Relaxed structures: Al8PAs6Sb

In Al8PAs6Sb, every Al atom was replaced by Ga or In. Each began in the structure of Al8PAs6Sb, and the atoms and the lattice relaxed within its symmetry.

Al8PAs6Sb (R3m), relaxed in PBEsol:
{"group": "R3m", "cell": {"a": 4.035, "c": 79.196}, "sites": [["Al", "3a", 0, 0, 0.0022], ["Al", "3a", 0, 0, 0.1236], ["Al", "3a", 0, 0, 0.2473], ["Al", "3a", 0, 0, 0.3768], ["Al", "3a", 0, 0, 0.4982], ["Al", "3a", 0, 0, 0.6276], ["Al", "3a", 0, 0, 0.7513], ["Al", "3a", 0, 0, 0.8728], ["As", "3a", 0, 0, 0.2163], ["As", "3a", 0, 0, 0.3457], ["As", "3a", 0, 0, 0.4672], ["As", "3a", 0, 0, 0.7203], ["As", "3a", 0, 0, 0.8418], ["As", "3a", 0, 0, 0.9711], ["P", "3a", 0, 0, 0.0936], ["Sb", "3a", 0, 0, 0.5942]]}

Ga8PAs6Sb (R3m), relaxed in PBEsol:
{"group": "R3m", "cell": {"a": 4.023, "c": 78.913}, "sites": [["As", "3a", 0, 0, 0.029], ["As", "3a", 0, 0, 0.1581], ["As", "3a", 0, 0, 0.2797], ["As", "3a", 0, 0, 0.5328], ["As", "3a", 0, 0, 0.6544], ["As", "3a", 0, 0, 0.7835], ["Ga", "3a", 0, 0, 0.1271], ["Ga", "3a", 0, 0, 0.2486], ["Ga", "3a", 0, 0, 0.3726], ["Ga", "3a", 0, 0, 0.5017], ["Ga", "3a", 0, 0, 0.6233], ["Ga", "3a", 0, 0, 0.7526], ["Ga", "3a", 0, 0, 0.8764], ["Ga", "3a", 0, 0, 0.9979], ["P", "3a", 0, 0, 0.9063], ["Sb", "3a", 0, 0, 0.406]]}

In8PAs6Sb (R3m), relaxed in PBEsol:
{"group": "R3m", "cell": {"a": 4.323, "c": 84.844}, "sites": [["As", "3a", 0, 0, 0.0291], ["As", "3a", 0, 0, 0.1581], ["As", "3a", 0, 0, 0.2798], ["As", "3a", 0, 0, 0.5327], ["As", "3a", 0, 0, 0.6544], ["As", "3a", 0, 0, 0.7834], ["In", "3a", 0, 0, 0.127], ["In", "3a", 0, 0, 0.2487], ["In", "3a", 0, 0, 0.3727], ["In", "3a", 0, 0, 0.5017], ["In", "3a", 0, 0, 0.6233], ["In", "3a", 0, 0, 0.7526], ["In", "3a", 0, 0, 0.8763], ["In", "3a", 0, 0, 0.998], ["P", "3a", 0, 0, 0.9064], ["Sb", "3a", 0, 0, 0.4058]]}

Ga8PAs6Sb (R3m), held on the lattice of Al8PAs6Sb, relaxed in r2SCAN:
{"group": "R3m", "cell": {"a": 4.039, "c": 79.29}, "sites": [["As", "3a", 0, 0, 0.2166], ["As", "3a", 0, 0, 0.3456], ["As", "3a", 0, 0, 0.4673], ["As", "3a", 0, 0, 0.7202], ["As", "3a", 0, 0, 0.842], ["As", "3a", 0, 0, 0.9709], ["Ga", "3a", 0, 0, 0.002], ["Ga", "3a", 0, 0, 0.1237], ["Ga", "3a", 0, 0, 0.2475], ["Ga", "3a", 0, 0, 0.3766], ["Ga", "3a", 0, 0, 0.4984], ["Ga", "3a", 0, 0, 0.6273], ["Ga", "3a", 0, 0, 0.7513], ["Ga", "3a", 0, 0, 0.873], ["P", "3a", 0, 0, 0.0938], ["Sb", "3a", 0, 0, 0.5939]]}

Ga8PAs6Sb (R3m), held on the lattice of Al8PAs6Sb, relaxed in PBEsol:
{"group": "R3m", "cell": {"a": 4.035, "c": 79.196}, "sites": [["As", "3a", 0, 0, 0.2165], ["As", "3a", 0, 0, 0.3456], ["As", "3a", 0, 0, 0.4672], ["As", "3a", 0, 0, 0.7203], ["As", "3a", 0, 0, 0.8419], ["As", "3a", 0, 0, 0.971], ["Ga", "3a", 0, 0, 0.0021], ["Ga", "3a", 0, 0, 0.1236], ["Ga", "3a", 0, 0, 0.2474], ["Ga", "3a", 0, 0, 0.3767], ["Ga", "3a", 0, 0, 0.4983], ["Ga", "3a", 0, 0, 0.6274], ["Ga", "3a", 0, 0, 0.7514], ["Ga", "3a", 0, 0, 0.8729], ["P", "3a", 0, 0, 0.0937], ["Sb", "3a", 0, 0, 0.594]]}
